Computed properties of InGa3PBi3 (R3m)

InGa3PBi3 was modelled from InGa3AsSb3 (R3m; itself made from GaSb by substitution) by replacing As by P, then replacing Sb by Bi.

PBE: plane-wave DFT (VASP), gave the structure
PET-OMAD-S: machine-learned potential, relaxed for itself
r2SCAN: meta-GGA DFT (GPAW), at the PBE geometry

Computing times, on virtual CPUs of a shared server
Method | k-points | One run
PBE (VASP) | 6×6×6 | not given
r2SCAN (GPAW) | 6×6×6 | 4.4 min on 8 CPUs
PET-OMAD-S | n/a | under 1 s on 1 CPU
One run is the wall time to compute the 8-atom cell from scratch, at fixed geometry with those k-points, plus any analysis of its bands, orbitals and charges, which differs between methods.

The density of states is a broadened average over interpolated bands, and can be 20% or more from the value at the Fermi level itself. The formation energy's elemental references include orthorhombic P.

The crystal is trigonal (R3m). Its primitive cell in extended XYZ format, in Å:
8
Lattice="4.4553 2.5723 3.6657 -4.4553 2.5723 3.6657 0 -5.1445 3.6657" pbc="T T T"
Ga -2.052 -1.185 9.109
Ga 2.052 -1.185 9.109
Ga 0 2.369 9.109
P 0 0 8.33
In 0 0 5.692
Bi -2.305 1.331 4.545
Bi 0 -2.661 4.545
Bi 2.305 1.331 4.545

At 0 K, PET-OMAD-S finds no imaginary vibration in a supercell of 64 atoms.

Method | Formation energy (eV/atom) | Volume per atom (Å³) | Bulk modulus (GPa) | Density of states within 0.4 eV of E_F (states/eV per atom)
PBE | −0.009 | 31.51 | n/a | 0.17
PET-OMAD-S | 0.018 | 29.80 | 45 | n/a
r2SCAN | n/a | n/a | n/a | 0.11

It has no band gap in PBE.